Relaxed structures: Al3SbAs2

In Al3SbAs2, one Sb atom in 5 was replaced by S or Se. All runs used one cell of 30 atoms, in which the atoms and the lattice relaxed.

S substituting for Sb in Al3SbAs2 (Imm2), 1 in 5, relaxed in PBEsol (VASP):
30
Lattice="-6.137 6.1704 2.8873 6.137 6.1704 -2.8873 -8.1772 0 -5.7629" pbc="T T T"
Sb -4.005 6.17 -7.166
S 0.003 6.17 -7.204
Al -8.204 4.033 -5.659
Al -4.083 3.987 -5.68
Al -8.204 8.308 -5.659
Al -4.083 8.354 -5.68
As -2.001 4.112 -4.352
As -2.001 8.229 -4.352
As -6.139 4.05 -4.325
As -10.288 4.109 -4.303
As -10.288 8.232 -4.303
As -6.139 8.291 -4.325
Al 2.123 6.17 -3.062
Al -10.385 6.17 -2.957
Al -6.185 6.17 -3.043
Al -2.049 6.17 -3.015
Al -6.131 2.069 -2.893
Al -14.169 6.17 -2.935
Al -6.131 10.272 -2.893
Al -1.987 2.171 -2.816
Al -1.987 10.17 -2.816
As -4.087 2.054 -1.513
As -4.087 10.287 -1.513
As 0.029 2.074 -1.377
Sb -8.257 6.17 -1.425
Sb -4.134 6.17 -1.416
Sb 0.049 6.17 -1.441
As 0.029 10.267 -1.377
Al -4.133 3.968 0.045
Al -4.133 8.373 0.045

Se substituting for Sb in Al3SbAs2 (Imm2), 1 in 5, relaxed in PBEsol (VASP):
30
Lattice="-6.1607 6.1865 2.8963 6.1607 6.1865 -2.8963 -8.2095 0 -5.7825" pbc="T T T"
Sb -4.05 6.186 -7.192
Se 0.003 6.186 -7.22
Al -8.23 4.035 -5.687
Al -4.099 4 -5.702
Al -8.23 8.338 -5.687
Al -4.099 8.373 -5.702
As -2.025 4.116 -4.355
As -2.025 8.257 -4.355
As -10.31 4.107 -4.329
As -6.161 4.076 -4.347
As -10.31 8.266 -4.329
As -6.161 8.297 -4.347
Al -6.194 6.186 -3.052
Al 2.106 6.186 -3.061
Al -10.341 6.186 -3.018
Al -2.055 6.186 -3.028
Al -6.155 2.149 -2.849
Al -2.011 2.177 -2.823
Al -6.155 10.224 -2.849
Al -2.011 10.196 -2.823
As -4.099 2.067 -1.494
As -4.099 10.306 -1.494
As 0.022 2.088 -1.407
Sb -8.263 6.186 -1.425
Sb -4.138 6.186 -1.426
Sb 0.035 6.186 -1.44
As 0.022 10.285 -1.407
Al -4.137 3.99 0.051
Al -4.137 8.383 0.051
Al -6.097 6.186 2.781
